Relaxed structures: Y8IrZn2

Films of Y8IrZn2 with (110) faces were cut to different thicknesses. Each has the bulk's composition, and bare surfaces. Indices refer to the conventional cell of the ordered crystal (C2/m). The in-plane lattice was held at the bulk's, and all atoms relaxed.

The (110) surface of Y8IrZn2 (C2/m), 4.8 Å film, relaxed in r2SCAN:
11
Lattice="6.7191 -0.0039 0 -2.2803 8.9118 0 0 0 17.544" pbc="T T F"
Y 2.219 2.984 6.894
Y 5.76 0.518 7.115
Y -1.32 5.45 7.115
Y 2.238 0.054 8.772
Zn 4.37 2.849 8.771
Zn 0.07 3.119 8.773
Y 2.203 5.914 8.772
Ir 4.44 7.438 8.772
Y 5.76 0.518 10.429
Y -1.319 5.45 10.429
Y 2.221 2.984 10.65

The (110) surface of Y8IrZn2 (C2/m), 4.8 Å film, relaxed in PBEsol:
11
Lattice="6.6494 0.0003 0 -2.2512 8.756 0 0 0 17.544" pbc="T T F"
Y 2.196 2.934 6.917
Y 5.707 0.533 7.133
Y -1.309 5.333 7.133
Y 2.241 0.057 8.771
Zn 4.318 2.795 8.769
Zn 0.08 3.073 8.775
Y 2.158 5.81 8.773
Ir 4.398 7.312 8.772
Y 5.707 0.534 10.411
Y -1.309 5.334 10.412
Y 2.202 2.933 10.627

The (110) surface of Y8IrZn2 (C2/m), 14.5 Å film, relaxed in r2SCAN:
33
Lattice="6.7191 -0.0039 0 -2.2803 8.9118 0 0 0 27.1791" pbc="T T F"
Y 3.769 8.618 6.534
Zn 4.232 2.218 7.313
Y 1.251 2.9 7.276
Y 5.261 5.062 7.647
Y 1.959 6.085 8.263
Y 2.369 0.061 8.753
Ir 4.397 7.407 8.859
Y 5.685 1.108 9.474
Y 3.257 3.523 10.078
Zn 0.385 3.639 10.112
Y -0.648 6.241 10.961
Y 2.92 7.197 11.378
Y 1.252 1.158 12.004
Zn 4.044 0.888 12.122
Y 5.355 3.352 12.797
Y 1.941 4.503 13.149
Ir 4.44 5.968 13.59
Y 0.221 7.437 14.03
Y 3.526 8.584 14.382
Zn 0.398 2.14 15.057
Y 3.191 1.87 15.176
Y -0.758 4.742 15.801
Y 2.81 5.699 16.218
Zn 1.777 8.3 17.067
Y -1.095 8.417 17.101
Y 5.476 1.916 17.705
Ir 4.484 4.529 18.32
Y 2.073 2.967 18.427
Y 0.203 5.854 18.916
Y 3.62 6.874 19.532
Y 3.191 0.128 19.903
Zn 0.21 0.81 19.866
Y 5.112 3.317 20.645

The (110) surface of Y8IrZn2 (C2/m), 14.5 Å film, relaxed in PBEsol:
33
Lattice="6.6494 0.0003 0 -2.2512 8.756 0 0 0 27.1791" pbc="T T F"
Y 3.736 8.474 6.643
Zn 4.189 2.198 7.399
Y 1.218 2.826 7.386
Y 5.233 4.994 7.745
Y 1.941 5.979 8.338
Y 2.363 0.071 8.848
Ir 4.36 7.284 8.96
Y 5.626 1.099 9.548
Y 3.242 3.476 10.137
Zn 0.394 3.589 10.17
Y -0.619 6.15 11.022
Y 2.875 7.048 11.42
Y 1.205 1.118 12.025
Zn 3.974 0.866 12.132
Y 5.302 3.293 12.808
Y 1.905 4.398 13.149
Ir 4.398 5.867 13.59
Y 0.242 7.336 14.03
Y 3.494 8.442 14.371
Zn 0.424 2.113 15.047
Y 3.193 1.86 15.154
Y -0.728 4.686 15.759
Y 2.766 5.584 16.157
Zn 1.753 8.145 17.009
Y -1.095 8.258 17.042
Y 5.421 1.879 17.631
Ir 4.436 4.451 18.219
Y 2.035 2.908 18.331
Y 0.206 5.755 18.841
Y 3.564 6.74 19.434
Y 3.18 0.152 19.793
Zn 0.209 0.78 19.78
Y 5.061 3.261 20.536
